Relaxed structures: MgCd2ZnS4

In MgCd2ZnS4, one Zn atom in 4 was replaced by Ga or Sb. All runs used one cell of 32 atoms, in which the atoms and the lattice relaxed.

MgCd2ZnS4 (P3m1), relaxed in PBEsol (VASP):
{"group": "P3m1", "cell": {"a": 4.006, "c": 13.129}, "sites": [["Cd", "1a", 0, 0, 0.2474], ["Cd", "1c", "2/3", "1/3", 0.5106], ["Mg", "1c", "2/3", "1/3", 0.9894], ["S", "1a", 0, 0, 0.4388], ["S", "1b", "1/3", "2/3", 0.9311], ["S", "1c", "2/3", "1/3", 0.1752], ["S", "1c", "2/3", "1/3", 0.7029], ["Zn", "1b", "1/3", "2/3", 0.7544]]}

Ga substituting for Zn in MgCd2ZnS4 (P3m1), 1 in 4, spin-polarized, relaxed in PBEsol (VASP):
{"group": "P3m1", "cell": {"a": 8.078, "c": 13.066}, "sites": [["Cd", "1a", 0, 0, 0.489], ["Cd", "1c", "2/3", "1/3", 0.7572], ["Cd", "3d", 0.1667, 0.3335, 0.752], ["Cd", "3d", 0.5014, 0.0027, 0.4915], ["Ga", "1b", "1/3", "2/3", 0.256], ["Mg", "1a", 0, 0, 0.0083], ["Mg", "3d", 0.5, 0.0001, 0.0111], ["S", "1a", 0, 0, 0.295], ["S", "1a", 0, 0, 0.8218], ["S", "1b", "1/3", "2/3", 0.0722], ["S", "1c", "2/3", "1/3", 0.5643], ["S", "3d", 0.0022, 0.5011, 0.8245], ["S", "3d", 0.1667, 0.3333, 0.5592], ["S", "3d", 0.3323, 0.1662, 0.0662], ["S", "3d", 0.5069, 0.0137, 0.2972], ["Zn", "3d", 0.3325, 0.1662, 0.2437]]}

Sb substituting for Zn in MgCd2ZnS4 (P3m1), 1 in 4, spin-polarized, relaxed in PBEsol (VASP):
{"group": "P3m1", "cell": {"a": 8.135, "c": 13.076}, "sites": [["Cd", "1a", 0, 0, 0.4882], ["Cd", "1c", "2/3", "1/3", 0.7606], ["Cd", "3d", 0.1667, 0.3334, 0.7514], ["Cd", "3d", 0.5024, 0.0049, 0.4947], ["Mg", "1a", 0, 0, 0.0056], ["Mg", "3d", 0.0074, 0.5037, 0.0095], ["S", "1a", 0, 0, 0.2923], ["S", "1a", 0, 0, 0.8192], ["S", "1b", "1/3", "2/3", 0.071], ["S", "1c", "2/3", "1/3", 0.5678], ["S", "3d", 0.0032, 0.5016, 0.8222], ["S", "3d", 0.1658, 0.3317, 0.5577], ["S", "3d", 0.3328, 0.1664, 0.0611], ["S", "3d", 0.5218, 0.0436, 0.2996], ["Sb", "1b", "1/3", "2/3", 0.2964], ["Zn", "3d", 0.3285, 0.1643, 0.2368]]}
